Al6PAs5 (C222)

The starting structure is that of AlAs (F-43m), with 1/6 of the As replaced by P in one ordered arrangement.

Method
We optimised the atoms and lattice with plane-wave r2SCAN in our DFT code, keeping the symmetry. We then ran the hybrid HSE06 (VASP) on the result.

Computing times, on virtual CPUs of a shared AMD EPYC server
Method | k-points | One run
r2SCAN (our DFT code) | 5×5×5 | 96 s on 1 CPU
r2SCAN+D3(BJ)-ATM (our DFT code) | 5×5×5 | 50 s on 1 CPU
HLE17 (VASP) | 5×5×5 | not given
B1WC (VASP) | 3×3×3 | not given
HSE06 (VASP) | 3×3×3 | not given
One run is the wall time to compute the 12-atom cell from scratch, at fixed geometry with those k-points, plus any analysis of its bands, orbitals and charges, which differs between methods.

The formation energy's elemental references include orthorhombic P. For the thermal conductivity, force constants were fitted to randomly displaced supercells, with k-meshes of their own, for the phonons' Boltzmann equation with three-phonon, four-phonon and isotope scattering. The crystal is perfect, ordered and at its 0 K volume, and conduction and scattering by electrons are left out. With r2SCAN or PBEsol, half of about 90 measured crystals came within a fifth and nine in ten within a factor of 2, not counting the softest and most anharmonic, for which no value is given. A random alloy can conduct several times less than an ordered one, and tens of times less if its masses differ widely. A learned potential lacks long-range dipole forces, and is typically 10 to 25% from DFT.

Properties
Method | Band gap (eV) | Formation energy (eV/atom) | Volume per atom (Å³) | Mean lattice thermal conductivity at 300 K (W/(m K))
r2SCAN | 1.74 | −0.650 | 22.47 | 53.8
HSE06 | 2.06 | n/a | n/a | n/a

In r2SCAN the gap is indirect; the valence edge is mainly As p; the conduction edge is mainly Al p and As s. The machine-learned potential PET-OMAD-S disagrees on the formation energy, giving −0.452 eV/atom. PBEsol in our DFT code disagrees on the formation energy, giving −0.460 eV/atom.

Stability
At 0 K, r2SCAN finds no imaginary vibration at the zone centre.

Structure
{"space_group": "C222 (No. 21)", "abc_angstrom": [5.644, 16.929, 5.644], "angles": [90, 90, 90], "sites": [["Al", "8l", 0.2546, 0.0815, 0.7447], ["Al", "4k", 0.25, 0.25, 0.2475], ["P", "2c", 0, 0.5, 0.5], ["As", "2a", 0, 0, 0], ["As", "4g", 0, 0.3347, 0], ["As", "4h", 0, 0.1662, 0.5]]}